Relaxed structures: WMoGe2Si2

One point defect at a time was put into WMoGe2Si2: Ge vacancy; W vacancy. The perfect cell has 36 atoms. Its lattice was held, and the atoms relaxed.

A neutral Ge vacancy in WMoGe2Si2 (Cmmm), 36-atom cell, relaxed in r2SCAN:
{"group": "Imm2", "cell": {"a": 9.228, "b": 13.872, "c": 8.0}, "sites": [["Ge", "2a", 0, 0, 0.141], ["Ge", "2b", 0, 0.5, 0.3319], ["Ge", "2b", 0, 0.5, 0.666], ["Ge", "4d", 0, 0.1499, 0.677], ["Ge", "4d", 0, 0.166, 0.3345], ["Ge", "4d", 0, 0.3321, 0.8315], ["Ge", "4d", 0, 0.3331, 0.1664], ["Mo", "4c", 0.2436, 0.5, 0.5025], ["Mo", "8e", 0.2496, 0.3327, 0.9994], ["Si", "4c", 0.2379, 0, 0.6646], ["Si", "4c", 0.2494, 0, 0.3372], ["Si", "8e", 0.2467, 0.1636, 0.8401], ["Si", "8e", 0.2493, 0.3323, 0.6615], ["W", "2a", 0, 0, 0.4871], ["W", "2b", 0, 0.5, 0.0002], ["W", "4d", 0, 0.1709, 0.0037], ["W", "4d", 0, 0.3323, 0.5003]]}

A neutral Ge vacancy in WMoGe2Si2 (Cmmm), 36-atom cell, relaxed in PBE:
{"group": "Imm2", "cell": {"a": 9.276, "b": 13.949, "c": 8.077}, "sites": [["Ge", "2a", 0, 0, 0.1403], ["Ge", "2b", 0, 0.5, 0.3318], ["Ge", "2b", 0, 0.5, 0.6658], ["Ge", "4d", 0, 0.1496, 0.6776], ["Ge", "4d", 0, 0.166, 0.3346], ["Ge", "4d", 0, 0.3319, 0.8313], ["Ge", "4d", 0, 0.3332, 0.1661], ["Mo", "4c", 0.2439, 0.5, 0.5023], ["Mo", "8e", 0.2497, 0.3327, 0.9994], ["Si", "4c", 0.2375, 0, 0.6655], ["Si", "4c", 0.2494, 0, 0.337], ["Si", "8e", 0.2472, 0.1639, 0.84], ["Si", "8e", 0.2494, 0.3323, 0.6617], ["W", "2a", 0, 0, 0.4872], ["W", "2b", 0, 0.5, 0], ["W", "4d", 0, 0.1707, 0.0036], ["W", "4d", 0, 0.3322, 0.5002]]}

A neutral W vacancy in WMoGe2Si2 (Cmmm), 36-atom cell, relaxed in r2SCAN:
{"group": "Immm", "cell": {"a": 8.0, "b": 9.228, "c": 13.872}, "sites": [["Ge", "4e", 0.1668, 0.5, 0.5], ["Ge", "4f", 0.166, 0, 0.5], ["Ge", "8m", 0.1609, 0, 0.1616], ["Ge", "8m", 0.1675, 0.5, 0.1678], ["Mo", "4h", 0, 0.2523, 0.5], ["Mo", "8l", 0, 0.2492, 0.166], ["Si", "8n", 0.1567, 0.2487, 0], ["Si", "16o", 0.1615, 0.249, 0.333], ["W", "2d", 0, 0.5, 0], ["W", "4i", 0, 0, 0.3342], ["W", "4j", 0, 0.5, 0.3318]]}

A neutral W vacancy in WMoGe2Si2 (Cmmm), 36-atom cell, relaxed in PBE:
{"group": "Immm", "cell": {"a": 8.077, "b": 9.276, "c": 13.949}, "sites": [["Ge", "4e", 0.1667, 0.5, 0.5], ["Ge", "4f", 0.1661, 0, 0.5], ["Ge", "8m", 0.1606, 0, 0.161], ["Ge", "8m", 0.1677, 0.5, 0.168], ["Mo", "4h", 0, 0.2522, 0.5], ["Mo", "8l", 0, 0.2492, 0.166], ["Si", "8n", 0.1568, 0.2486, 0], ["Si", "16o", 0.1616, 0.2489, 0.333], ["W", "2d", 0, 0.5, 0], ["W", "4i", 0, 0, 0.3342], ["W", "4j", 0, 0.5, 0.3317]]}
